Ru2O3 (C2/m)

This crystal was derived from V2O3 (C2/m) by replacing V by Ru.

Method
The geometry is from r2SCAN (VASP, 520 eV cutoff) under symmetry constraints. Single-point runs followed with N12 (VASP). Values from PBEsol (VASP) follow a separate relaxation.

Computing times, on virtual CPUs of a shared Intel Xeon server
Method | k-points | One run
r2SCAN (VASP) | 11×11×5 | not given
r2SCAN (GPAW) | 11×11×5 | 18 min on 8 CPUs
PBEsol (VASP) | 11×11×5 | not given
N12 (VASP) | 11×11×5 | not given
PBEsol+DMFT (w2dynamics) | 12×12×6 | not given
One run is the wall time to compute the 10-atom cell from scratch, at fixed geometry with those k-points, plus any analysis of its bands, orbitals and charges, which differs between methods. DMFT's k-points and times are for primitive cells, which can have fewer atoms, and one run covers its bands and all the iterations of its loop.

N12 is a nonseparable gradient functional of the Minnesota family, fitted to molecules and solids. The density of states is a broadened average over interpolated bands, and can be 20% or more from the value at the Fermi level itself.

Structure
The crystal is monoclinic (C2/m). Its primitive cell in fractional coordinates:
a, b, c = 3.118, 5.429, 6.805 Å; α, β, γ = 102.23°, 90°, 106.69°
O 0.8499 0.6999 0.9841
O 0.1501 0.3001 0.0159
O 0.8075 0.615 0.3719
O 0.1925 0.385 0.6281
O 0.5331 0.0661 0.2815
O 0.4669 0.9339 0.7185
Ru 0.8488 0.6977 0.6803
Ru 0.1512 0.3023 0.3197
Ru 0.6526 0.3053 0.8273
Ru 0.3474 0.6947 0.1727

Properties
Property | Method and value
Formation energy (eV/atom) | r2SCAN gives −0.952, PBEsol gives −0.820
Volume per atom (Å³) | r2SCAN gives 10.76, PBEsol gives 10.56
Density of states at E_F (states/eV per atom) | r2SCAN gives 0.41, PBEsol gives 0.44, N12 gives 0.52

It has no band gap in r2SCAN, and the states at the Fermi level are mainly Ru d. The machine-learned potential PET-OMat-S has no result, as it relaxes the parent to another structure. Dynamical mean-field theory (PBEsol+DMFT in w2dynamics; U = 4.8 eV and J = 0.62 eV on Ru d; a static U of 8 eV on O p) describes the paramagnet at 600 K. Such results depend on U and J, and some true Mott insulators stay metals. The paramagnet is a Fermi liquid. It has a mass enhancement of 1.3 and no large unscreened d moment.